Relaxed structures: CoAl

One point defect at a time was put into CoAl: Co-on-Al antisite; Co vacancy. The perfect cell has 32 atoms. Its lattice was held, and the atoms relaxed.

A neutral Co-on-Al antisite in CoAl (Pm-3m), 32-atom cell, spin-polarized, relaxed in r2SCAN (VASP):
{"group": "Fm-3m", "cell": {"a": 11.285}, "sites": [["Al", "4b", 0, 0, 0.5], ["Al", "8c", 0.25, 0.25, 0.25], ["Al", "24d", 0, 0.25, 0.25], ["Al", "24e", 0, 0, 0.2502], ["Co", "4a", 0, 0, 0], ["Co", "32f", 0.1241, 0.1241, 0.1241], ["Co", "32f", 0.1249, 0.1249, 0.3751]]}

A neutral Co-on-Al antisite in CoAl (Pm-3m), 32-atom cell, spin-polarized, relaxed in PBEsol (GPAW):
{"group": "Fm-3m", "cell": {"a": 11.32}, "sites": [["Al", "4b", 0, 0, 0.5], ["Al", "8c", 0.25, 0.25, 0.25], ["Al", "24d", 0, 0.25, 0.25], ["Al", "24e", 0, 0, 0.248], ["Co", "4a", 0, 0, 0], ["Co", "32f", 0.1244, 0.1244, 0.1244], ["Co", "32f", 0.1249, 0.1249, 0.3751]]}

A neutral Co vacancy in CoAl (Pm-3m), 32-atom cell, relaxed in r2SCAN (VASP):
{"group": "Fm-3m", "cell": {"a": 11.285}, "sites": [["Al", "32f", 0.1217, 0.1217, 0.1217], ["Al", "32f", 0.125, 0.125, 0.375], ["Co", "4b", 0, 0, 0.5], ["Co", "8c", 0.25, 0.25, 0.25], ["Co", "24d", 0, 0.25, 0.25], ["Co", "24e", 0, 0, 0.2536]]}
